Relaxed structures: PbSiGe2

In PbSiGe2, a fraction x of the Ge atoms was replaced by C. Every composition used one cell of 8 atoms with 4 of these sites, and the atoms and the lattice relaxed.

Pb2Si2Ge3C (Fmm2), unstable to distortion according to a learned potential, relaxed in PBEsol (Quantum ESPRESSO):
{"group": "Fmm2", "cell": {"a": 7.287, "b": 8.126, "c": 12.081}, "sites": [["C", "4a", 0, 0, 0.1471], ["Ge", "4a", 0, 0, 0.6452], ["Ge", "8b", 0.25, 0.25, 0.346], ["Pb", "8c", 0, 0.2211, 0.0194], ["Si", "8d", 0.208, 0, 0.2384]]}

PbSiC2 (P-4m2), relaxed in PBEsol (Quantum ESPRESSO):
{"group": "P-4m2", "cell": {"a": 3.359, "c": 4.852}, "sites": [["C", "2g", 0, 0.5, 0.1966], ["Pb", "1c", 0.5, 0.5, 0.5], ["Si", "1a", 0, 0, 0]]}
